Computed properties of Li2Ag3Au3 (P-6m2)

This crystal was derived from LiAg3 (P63/mmc) by making a 1 + 1 superlattice of Ag and Au (0001) planes.

Method
Structure relaxed by PBEsol in the program VASP. Relaxed separately: the machine-learned potential PET-MAD-S 1.6.

Computing times, on virtual CPUs of a shared server
Method | k-points | One run
PBEsol (VASP) | 8×8×8 | not given
r2SCAN (Quantum ESPRESSO) | 8×8×8 | 4 min on 8 CPUs
PET-MAD-S 1.6 | n/a | under 1 s on 1 CPU
One run is the wall time to compute the 8-atom cell from scratch, at fixed geometry with those k-points, plus any analysis of its bands, orbitals and charges, which differs between methods.

The density of states is a broadened average over interpolated bands, and can be 20% or more from the value at the Fermi level itself.

Structure
The crystal is hexagonal (P-6m2). Its primitive cell in extended XYZ format, in Å:
8
Lattice="0 0 4.6924 5.5903 0 0 -2.7951 4.8413 0" pbc="T T T"
Li 0 3.228 3.519
Li 2.795 1.614 1.173
Au -1.386 4.028 1.173
Au 1.386 4.028 1.173
Au 0 1.627 1.173
Ag 4.182 0.813 3.519
Ag 1.408 0.813 3.519
Ag 2.795 3.215 3.519

Stability
At 0 K, PET-MAD-S 1.6 finds no imaginary vibration in a supercell of 64 atoms.

Properties
Method | Formation energy (eV/atom) | Volume per atom (Å³) | Bulk modulus (GPa) | Density of states within 0.4 eV of E_F (states/eV per atom)
PBEsol | −0.264 | 15.87 | n/a | 0.26
PET-MAD-S 1.6 | −0.249 | 16.50 | 85 | n/a

It has no band gap in PBEsol.